Relaxed structures: WMoS2Se2

One point defect at a time was put into WMoS2Se2: S vacancy (site 4 of 4); Se vacancy (site 3 of 4). The perfect cell has 36 atoms. Its lattice was held, and the atoms relaxed.

WMoS2Se2 (P3m1), relaxed in r2SCAN+D3(BJ) (VASP):
{"group": "P3m1", "cell": {"a": 3.234, "c": 25.382}, "sites": [["Mo", "1a", 0, 0, 0.1248], ["Mo", "1c", "2/3", "1/3", 0.8743], ["S", "1a", 0, 0, 0.4357], ["S", "1a", 0, 0, 0.8144], ["S", "1c", "2/3", "1/3", 0.0643], ["S", "1c", "2/3", "1/3", 0.1852], ["Se", "1a", 0, 0, 0.3086], ["Se", "1a", 0, 0, 0.9409], ["Se", "1c", "2/3", "1/3", 0.5588], ["Se", "1c", "2/3", "1/3", 0.6919], ["W", "1a", 0, 0, 0.6254], ["W", "1c", "2/3", "1/3", 0.3755]]}

A neutral S vacancy (site 4 of 4) in WMoS2Se2 (P3m1), 36-atom cell, relaxed in r2SCAN+D3(BJ) (VASP):
{"group": "P31m", "cell": {"a": 5.601, "c": 25.382}, "sites": [["Mo", "1a", 0, 0, 0.8752], ["Mo", "2b", "1/3", "2/3", 0.8752], ["Mo", "3c", 0, 0.3333, 0.126], ["S", "1a", 0, 0, 0.1859], ["S", "2b", "1/3", "2/3", 0.1859], ["S", "2b", "1/3", "2/3", 0.564], ["S", "3c", 0, 0.3332, 0.8148], ["S", "3c", 0, 0.3334, 0.9357], ["Se", "1a", 0, 0, 0.0593], ["Se", "1a", 0, 0, 0.6904], ["Se", "2b", "1/3", "2/3", 0.0593], ["Se", "2b", "1/3", "2/3", 0.69], ["Se", "3c", 0, 0.3328, 0.4419], ["Se", "3c", 0, 0.3335, 0.3087], ["W", "1a", 0, 0, 0.3752], ["W", "2b", "1/3", "2/3", 0.3753], ["W", "3c", 0, 0.327, 0.6237]]}

A neutral S vacancy (site 4 of 4) in WMoS2Se2 (P3m1), 36-atom cell, relaxed in PBE+D3(BJ) (GPAW):
{"group": "P31m", "cell": {"a": 5.565, "c": 24.806}, "sites": [["Mo", "1a", 0, 0, 0.1247], ["Mo", "2b", "1/3", "2/3", 0.1248], ["Mo", "3c", 0, 0.6667, 0.8742], ["S", "1a", 0, 0, 0.8124], ["S", "2b", "1/3", "2/3", 0.4378], ["S", "2b", "1/3", "2/3", 0.8124], ["S", "3c", 0, 0.6666, 0.0624], ["S", "3c", 0, 0.6668, 0.1871], ["Se", "1a", 0, 0, 0.3069], ["Se", "1a", 0, 0, 0.9431], ["Se", "2b", "1/3", "2/3", 0.3076], ["Se", "2b", "1/3", "2/3", 0.9431], ["Se", "3c", 0, 0.6665, 0.6939], ["Se", "3c", 0, 0.6673, 0.556], ["W", "1a", 0, 0, 0.625], ["W", "2b", "1/3", "2/3", 0.6249], ["W", "3c", 0, 0.6733, 0.3762]]}

A neutral Se vacancy (site 3 of 4) in WMoS2Se2 (P3m1), 36-atom cell, relaxed in r2SCAN+D3(BJ) (VASP):
{"group": "P31m", "cell": {"a": 5.601, "c": 25.382}, "sites": [["Mo", "1a", 0, 0, 0.8759], ["Mo", "2b", "1/3", "2/3", 0.876], ["Mo", "3c", 0, 0.3291, 0.1248], ["S", "1a", 0, 0, 0.1836], ["S", "1a", 0, 0, 0.5648], ["S", "2b", "1/3", "2/3", 0.1846], ["S", "2b", "1/3", "2/3", 0.5648], ["S", "3c", 0, 0.3329, 0.9364], ["S", "3c", 0, 0.3334, 0.8155], ["Se", "1a", 0, 0, 0.6919], ["Se", "2b", "1/3", "2/3", 0.058], ["Se", "2b", "1/3", "2/3", 0.6919], ["Se", "3c", 0, 0.3332, 0.308], ["Se", "3c", 0, 0.3334, 0.4411], ["W", "1a", 0, 0, 0.3746], ["W", "2b", "1/3", "2/3", 0.3745], ["W", "3c", 0, 0.3333, 0.625]]}

A neutral Se vacancy (site 3 of 4) in WMoS2Se2 (P3m1), 36-atom cell, relaxed in PBE+D3(BJ) (GPAW):
{"group": "P31m", "cell": {"a": 5.565, "c": 24.806}, "sites": [["Mo", "1a", 0, 0, 0.1244], ["Mo", "2b", "1/3", "2/3", 0.1243], ["Mo", "3c", 0, 0.6704, 0.8747], ["S", "1a", 0, 0, 0.4375], ["S", "1a", 0, 0, 0.814], ["S", "2b", "1/3", "2/3", 0.4375], ["S", "2b", "1/3", "2/3", 0.8131], ["S", "3c", 0, 0.6666, 0.1866], ["S", "3c", 0, 0.6671, 0.0619], ["Se", "1a", 0, 0, 0.3059], ["Se", "2b", "1/3", "2/3", 0.3059], ["Se", "2b", "1/3", "2/3", 0.9438], ["Se", "3c", 0, 0.6666, 0.5566], ["Se", "3c", 0, 0.6669, 0.6945], ["W", "1a", 0, 0, 0.6255], ["W", "2b", "1/3", "2/3", 0.6256], ["W", "3c", 0, 0.6667, 0.3753]]}
